Relaxed structures: InGaSe2

Sheets with different numbers of (0001) layers were taken from layered InGaSe2, stacked as in the bulk. Each sheet stands free in vacuum, and its atoms and in-plane lattice relaxed.

InGaSe2 (P3m1), relaxed in PBE+D3(BJ) (GPAW):
{"group": "P3m1", "cell": {"a": 3.894, "c": 16.258}, "sites": [["Ga", "1a", 0, 0, 0.9157], ["Ga", "1c", "2/3", "1/3", 0.4165], ["In", "1a", 0, 0, 0.0766], ["In", "1c", "2/3", "1/3", 0.5774], ["Se", "1b", "1/3", "2/3", 0.3467], ["Se", "1b", "1/3", "2/3", 0.661], ["Se", "1c", "2/3", "1/3", 0.1602], ["Se", "1c", "2/3", "1/3", 0.846]]}

InGaSe2 (P3m1), relaxed in LDA (CP2K):
{"group": "P3m1", "cell": {"a": 3.848, "c": 16.127}, "sites": [["Ga", "1a", 0, 0, 0.9158], ["Ga", "1c", "2/3", "1/3", 0.4167], ["In", "1a", 0, 0, 0.076], ["In", "1c", "2/3", "1/3", 0.5769], ["Se", "1b", "1/3", "2/3", 0.3476], ["Se", "1b", "1/3", "2/3", 0.6607], ["Se", "1c", "2/3", "1/3", 0.1596], ["Se", "1c", "2/3", "1/3", 0.8467]]}

A sheet of InGaSe2 (P3m1), 1 layer, relaxed in PBE+D3(BJ) (GPAW):
4
Lattice="3.8886 0 0 -1.9443 3.3676 0 0 0 18.1063" pbc="T T F"
Se 1.944 1.123 6.487
Ga 0 0 7.633
In 0 0 10.252
Se 1.944 1.123 11.616

A sheet of InGaSe2 (P3m1), 1 layer, relaxed in LDA (CP2K):
4
Lattice="3.8331 0 0 -1.9165 3.3195 0 0 0 18.1063" pbc="T T F"
Se 1.917 1.107 6.526
Ga 0 0 7.65
In 0 0 10.23
Se 1.917 1.107 11.582

A sheet of InGaSe2 (P3m1), 2 layers, relaxed in PBE+D3(BJ) (GPAW):
8
Lattice="3.8915 0 0 -1.9457 3.3701 0 0 0 26.2455" pbc="T T F"
Se 1.946 1.123 6.477
Ga 0 0 7.62
In 0 0 10.238
Se 1.946 1.123 11.595
Se 0 2.247 14.645
Ga 1.946 1.123 15.786
In 1.946 1.123 18.403
Se 0 2.247 19.765

A sheet of InGaSe2 (P3m1), 2 layers, relaxed in LDA (CP2K):
8
Lattice="3.8408 0 0 -1.9204 3.3263 0 0 0 26.2455" pbc="T T F"
Se 1.92 1.109 6.552
Ga 0 0 7.672
In 0 0 10.253
Se 1.92 1.109 11.602
Se 0 2.218 14.643
Ga 1.92 1.109 15.766
In 1.92 1.109 18.347
Se 0 2.218 19.694

A sheet of InGaSe2 (P3m1), 4 layers, relaxed in PBE+D3(BJ) (GPAW):
16
Lattice="3.894 0 0 -1.947 3.3723 0 0 0 42.4894" pbc="T T F"
Se 1.947 1.124 6.48
Ga 0 0 7.622
In 0 0 10.239
Se 1.947 1.124 11.595
Se 0 2.248 14.633
Ga 1.947 1.124 15.77
In 1.947 1.124 18.385
Se 0 2.248 19.742
Se 1.947 1.124 22.745
Ga 0 0 23.881
In 0 0 26.496
Se 1.947 1.124 27.851
Se 0 2.248 30.888
Ga 1.947 1.124 32.028
In 1.947 1.124 34.645
Se 0 2.248 36.006

A sheet of InGaSe2 (P3m1), 4 layers, relaxed in LDA (CP2K):
16
Lattice="3.8441 0 0 -1.9221 3.3291 0 0 0 42.4894" pbc="T T F"
Se 1.922 1.11 6.589
Ga 0 0 7.707
In 0 0 10.288
Se 1.922 1.11 11.636
Se 0 2.219 14.672
Ga 1.922 1.11 15.791
In 1.922 1.11 18.376
Se 0 2.219 19.725
Se 1.922 1.11 22.754
Ga 0 0 23.874
In 0 0 26.459
Se 1.922 1.11 27.807
Se 0 2.219 30.863
Ga 1.922 1.11 31.986
In 1.922 1.11 34.568
Se 0 2.219 35.914
